Relaxed structures: NiSi

A uniaxial stress strained NiSi along [001]. Positive strain is tensile. The atoms and the rest of the lattice relaxed, so that the only stress is the imposed one.

NiSi (P213), -1.2% uniaxial strain along [001], relaxed in PBEsol (VASP):
{"group": "P2_12_12_1", "cell": {"a": 4.415, "b": 4.486, "c": 4.497}, "sites": [["Ni", "4a", 0.1473, 0.153, 0.1471], ["Si", "4a", 0.1524, 0.3438, 0.6517]]}

NiSi (P213), +1.2% uniaxial strain along [001], relaxed in PBEsol (VASP):
{"group": "P2_12_12_1", "cell": {"a": 4.442, "b": 4.453, "c": 4.523}, "sites": [["Ni", "4a", 0.1458, 0.1521, 0.1492], ["Si", "4a", 0.1512, 0.344, 0.6533]]}

NiSi (P213), +2.4% uniaxial strain along [001], relaxed in PBEsol (VASP):
{"group": "P2_12_12_1", "cell": {"a": 4.399, "b": 4.447, "c": 4.576}, "sites": [["Ni", "4a", 0.1415, 0.1579, 0.1481], ["Si", "4a", 0.1484, 0.34, 0.6518]]}

NiSi (P213), +2.4% uniaxial strain along [001], other dimensions held, relaxed in PBEsol (VASP):
{"group": "P2_12_12_1", "cell": {"a": 4.469, "b": 4.469, "c": 4.576}, "sites": [["Ni", "4a", 0.1442, 0.152, 0.1496], ["Si", "4a", 0.1505, 0.3435, 0.654]]}
